Mn6SbFeO12 (Cm)

The starting structure is that of BiMn7O12 (Cm), with the Mn on one of its sites replaced by Fe, and Bi replaced by Sb.

VASP relaxed the atoms and the lattice in PBE+U, with PBE PAW potentials (O, Mn_pv, Fe_pv, Sb), a 520 eV cutoff, Gaussian smearing of 0.05 eV, U = 3.9 eV on Mn d, U = 5.3 eV on Fe d and 4×4×4 k-points along the computed cell's own vectors. r2SCAN was run once at that geometry, with no U, from the same starting spins. The spins are collinear and spin–orbit coupling is left out, so no moment has an orbital part. An atom's moment is the part within a sphere round it, so the atoms' moments needn't add up to the cell's. In a test, such moments on V to Ni lay typically 0.2 to 0.4 μB from measured ordered moments. In a test, a search of spin orders like the one below ended with antiparallel spins for three in four known antiferromagnets, and with parallel ones for seven in eight ferromagnets.

Computing times, on virtual CPUs of a shared Intel Xeon server
Method | k-points | Work | Runs | Total CPU time
PBE+U (VASP) | 4×4×4 | 1 cell of 20 atoms, relaxed | 5 | 2.5 h
r2SCAN (VASP) | 4×4×4 | 1 cell of 20 atoms, fixed geometry | 1 | 59 min
A total includes any relaxation, mostly from another method's geometry, and further runs for band edges, spin states, other properties or references, whose cells and meshes can differ.

In a metal, r2SCAN tends to overstate moments. The PBE+U formation energy is against the pure elements, each relaxed by the same method but with no U on Mn or Fe. It includes the fitted corrections of Wang et al. (2021) that the Materials Project uses: −0.687 eV for each O, −1.668 eV for each Mn and −2.256 eV for each Fe. In a test on known compounds, such values lay typically 0.05 eV per atom from measured enthalpies, and over 0.18 in one case of ten. It doesn't show whether the crystal is stable against other compounds.

The crystal is monoclinic, Cm (No. 8), with a = 10.709 Å, b = 7.606 Å, c = 7.555 Å, β = 134.1°. These and the sites are of the conventional cell, and the computed one has 20 atoms.

Element | Site | Position | Spin moment in PBE+U (μB) | Spin moment in r2SCAN (μB)
O | 2a | 0.1671, 0, 0.8445 | −0.06 | 0.02
O | 2a | 0.8094, 0, 0.4832 | −0.08 | 0.00
O | 2a | 0.8332, 0, 0.1213 | −0.04 | 0.00
O | 2a | 0.1829, 0, 0.4963 | −0.07 | 0.00
O | 4b | 0.0126, 0.3274, 0.8176 | 0.01 | 0.10
O | 4b | 0.2062, 0.3332, 0.7003 | 0.04 | 0.09
O | 4b | 0.4823, 0.1910, 0.1496 | −0.07 | 0.00
O | 4b | 0.3308, 0.1845, 0.3399 | 0.07 | 0.16
Mn | 2a | 0.9964, 0, 0.4895 | 4.03 | 3.92
Mn | 2a | 0.4870, 0, 0.9824 | 3.99 | 3.86
Mn | 4b | 0.2486, 0.2318, 0.0084 | 3.96 | 3.79
Mn | 4b | 0.2422, 0.2534, 0.4832 | 4.01 | 3.87
Fe | 2a | 0.5017, 0, 0.5761 | 4.30 | 4.11
Sb | 2a | 0.9284, 0, 0.9539 | 0.03 | 0.03

Property | Method and value
Net spin moment of the 20-atom cell | PBE+U gives 29.00 μB, r2SCAN gives 29.00 μB
Formation energy | PBE+U gives −1.857 eV/atom
Volume | PBE+U gives 11.06 Å³ per atom

In PBE+U the state given has parallel spins, and no gap or one of under 0.1 eV. Its spins started with sizes of 5 μB on Mn and 5 μB on Fe. The crystal was first relaxed from a start with parallel spins, and two other patterns of signs were then tried at that geometry. The first state is the one given. The nearest other had antiparallel spins that don't cancel, with a net moment of 3.00 μB for this cell, and lay 15 meV per atom of Fe or Mn above it. An order that wasn't tried may lie lower. The relaxation kept the symmetry of the atoms and their starting spins. Any distortions of under 0.02 Å were then averaged out.